Crystal record: ReCo3 (P63/mmc)

This crystal was built from WIr3 (P63/mmc) by replacing W by Re, then replacing Ir by Co.

PBEsol: plane-wave DFT (our DFT code), gave the structure
HSE06: hybrid DFT (our DFT code), relaxed for itself
LDA+SOC: plane-wave DFT (VASP), at the PBEsol geometry
SevenNet-0: machine-learned potential, relaxed for itself

Computing times, on virtual CPUs of a shared AMD EPYC server
Method | k-points | One run
PBEsol (our DFT code) | 8×8×8 | 58 s on 1 CPU
LDA+SOC (VASP) | 8×8×8 | not given
r2SCAN (our DFT code) | 8×8×8 | 52 s on 1 CPU
MS1 (VASP) | 8×8×8 | not given
HSE06 (our DFT code) | 7×7×7 | 55 s on 12 CPUs
RPA@r2SCAN (VASP) | n/a | not given
SevenNet-0 | n/a | under 1 s on 1 CPU
PBEsol+DMFT (w2dynamics) | 12×10×10 | not given
One run is the wall time to compute the 8-atom cell from scratch, at fixed geometry with those k-points, plus any analysis of its bands, orbitals and charges, which differs between methods. The RPA's time for a cell covers about twenty starts of its program, on the primitive cell and several k-meshes, which count as one run. DMFT's k-points and times are for primitive cells, which can have fewer atoms, and one run covers its bands and all the iterations of its loop.

HSE06 tends to make a metal's bands too wide and its moments too large, so a GGA is often nearer to measurement. The density of states is a broadened average over interpolated bands, and can be 20% or more from the value at the Fermi level itself. The spins were started parallel, and another order may lie lower. A review of the runs doubts the formation energy from RPA@r2SCAN (VASP), as a missing or small moment may come from starting with too little spin, or none.

Property | Method and value
Formation energy (eV/atom) | PBEsol gives −0.049, SevenNet-0 gives −0.022
Spin moment per atom (μB) | PBEsol gives 0.12, HSE06 gives 1.45, LDA+SOC gives 0.00
Volume per atom (Å³) | PBEsol gives 10.94, SevenNet-0 gives 11.42
Bulk modulus (GPa) | PBEsol gives 315, SevenNet-0 gives 298
Density of states at E_F (states/eV per atom) | PBEsol gives 1.19, HSE06 gives 0.51, LDA+SOC gives 1.23
Shear modulus (GPa) | PBEsol gives 150, SevenNet-0 gives 60
Debye temperature from elasticity (K) | PBEsol gives 494, SevenNet-0 gives 320
Highest phonon at Γ (cm⁻¹) | PBEsol gives 285, SevenNet-0 gives 270

It has no band gap in PBEsol, and the states at the Fermi level are mainly Co d. It has none in HSE06 either. Dynamical mean-field theory (PBEsol+DMFT in w2dynamics; U = 7.3 eV and J = 0.88 eV on Co d) describes the paramagnet at 600 K. Such results depend on U and J. The paramagnet is a Fermi liquid. It has a mass enhancement of 1.5 and no large unscreened d moment.

At 0 K, PBEsol finds no imaginary vibration at the zone centre, though HSE06 finds it unstable, with imaginary vibration at the zone centre (down to 371i cm⁻¹). The RPA's numerical error is about 5 meV per atom in a crystal with a clear gap and 15 in one without, or at times three times that, so it doesn't resolve smaller differences. Its formation energies count from magnetic elements whose own energies can be 0.1 to 0.2 eV per atom off. In RPA@r2SCAN (VASP), at the PBEsol geometry and so with some strain energy, this crystal's formation energy from the elements is 0.101 eV/atom.

The crystal is hexagonal (P63/mmc). Its primitive cell in extended XYZ format, in Å:
8
Lattice="5.012 0 0 -2.506 4.3405 0 0 0 4.0232" pbc="T T T"
Re 0 2.894 1.006
Re 2.506 1.447 3.017
Co 2.506 2.914 1.006
Co 0 1.426 3.017
Co -1.271 3.627 3.017
Co 3.777 0.713 1.006
Co 1.235 0.713 1.006
Co 1.271 3.627 3.017